Relaxed structures: ZrTe

The crystal structure of ZrTe was changed from P-6m2 to rocksalt or wurtzite. The composition was held, and the atoms and the lattice relaxed within each structure's symmetry.

ZrTe (P-6m2), relaxed in LDA (GPAW):
{"group": "P-6m2", "cell": {"a": 3.706, "c": 3.812}, "sites": [["Te", "1d", "1/3", "2/3", 0.5], ["Zr", "1a", 0, 0, 0]]}

ZrTe (Fm-3m), unstable to distortion according to a learned potential, relaxed in LDA (GPAW):
{"group": "Fm-3m", "cell": {"a": 5.742}, "sites": [["Te", "4b", 0, 0, 0.5], ["Zr", "4a", 0, 0, 0]]}

ZrTe (P63mc), unstable to distortion according to a learned potential, relaxed in LDA (GPAW):
{"group": "P6_3mc", "cell": {"a": 3.594, "c": 9.405}, "sites": [["Te", "2b", "1/3", "2/3", 0.3369], ["Zr", "2b", "1/3", "2/3", 0.0391]]}
